Crystal record: CrSn2 (P6222)

The starting structure is that of CrSi2 (P6_222), with Si replaced by Sn.

How was it computed?
GPAW relaxed the cell in PBEsol, with GPAW's PBE PAW data sets, plane waves to 550 eV, Gaussian smearing of 0.1 eV. A copy was also relaxed with the machine-learned potential PET-OMat-S.

Computing times, on virtual CPUs of a shared server
Method | k-points | One run
PBEsol (GPAW) | 7×7×4 | 1.7 min on 8 CPUs
PET-OMat-S | n/a | under 1 s on 1 CPU
One run is the wall time to compute the 9-atom cell from scratch, at fixed geometry with those k-points, plus any analysis of its bands, orbitals and charges, which differs between methods.

The density of states is a broadened average over interpolated bands, and can be 20% or more from the value at the Fermi level itself. The spins were started parallel, and another order may lie lower.

Where are the atoms?
The crystal is hexagonal (P6222). Its primitive cell in POSCAR format:
CrSn2
1.0
5.2363 0 0
-2.6182 4.5348 0
0 0 7.4212
Cr Sn
3 6
Direct
0 0.5 0.1667
0.5 0.5 0.8333
0.5 0 0.5
0.8286 0.6572 0.5
0.1714 0.8286 0.8333
0.6572 0.8286 0.1667
0.1714 0.3428 0.5
0.8286 0.1714 0.8333
0.3428 0.1714 0.1667

What does the calculation predict?
Formation energy (eV/atom): PET-OMat-S gives 0.371
Spin moment per atom (μB): PBEsol gives 0.81
Volume per atom (Å³): PBEsol gives 19.58, PET-OMat-S gives 20.27
Bulk modulus (GPa): PET-OMat-S gives 72
Density of states at E_F (states/eV per atom): PBEsol gives 0.70

It has no band gap in PBEsol, and the states at the Fermi level are mainly Cr d.

What is known of its stability?
At 0 K, PET-OMat-S finds no imaginary vibration in a supercell of 72 atoms.